Crystal record: Pd4SnPbGe2 (Pm)

Pd4SnPbGe2 was built from Pd2SnGe (Pmn21; itself made from PdSn by substitution) by making a 1 + 1 superlattice of Sn and Pb (100) planes (on the ordered crystal's own axes).

Method
r2SCAN: meta-GGA DFT (VASP), gave the structure
LDA: plane-wave DFT (VASP), relaxed for itself
PET-OMat-S: machine-learned potential, relaxed for itself

Computing times, on virtual CPUs of a shared server
Method | k-points | One run
r2SCAN (VASP) | 11×6×6 | not given
r2SCAN (GPAW) | 11×6×6 | 5.7 min on 8 CPUs
LDA (VASP) | 11×6×6 | not given
LAK (VASP) | 11×6×6 | not given
PET-OMat-S | n/a | under 1 s on 1 CPU
One run is the wall time to compute the 8-atom cell from scratch, at fixed geometry with those k-points, plus any analysis of its bands, orbitals and charges, which differs between methods.

The density of states is a broadened average over interpolated bands, and can be 20% or more from the value at the Fermi level itself.

Structure
The crystal is monoclinic, Pm (No. 6), with a = 6.330 Å, b = 3.604 Å, c = 6.405 Å, β = 90.1°. Its sites are Ge 1a (0.060, 0, 0.582), 1b (0.938, 1/2, 0.078); Pd 1a (0.211, 0, 0.181), 1b (0.228, 1/2, 0.812), 1a (0.779, 0, 0.306), 1b (0.785, 1/2, 0.698); Pb 1b (0.449, 1/2, 0.419); Sn 1a (0.550, 0, 0.923).

Properties
Property | Method and value
Formation energy (eV/atom) | r2SCAN gives −0.402, LDA gives −0.458, PET-OMat-S gives −0.412
Volume per atom (Å³) | r2SCAN gives 18.27, LDA gives 17.41, PET-OMat-S gives 18.74
Bulk modulus (GPa) | PET-OMat-S gives 103
Density of states within 0.4 eV of E_F (states/eV per atom) | r2SCAN gives 0.28, LDA gives 0.28

It has no band gap in r2SCAN.

Stability
At 0 K, PET-OMat-S finds no imaginary vibration in a supercell of 64 atoms.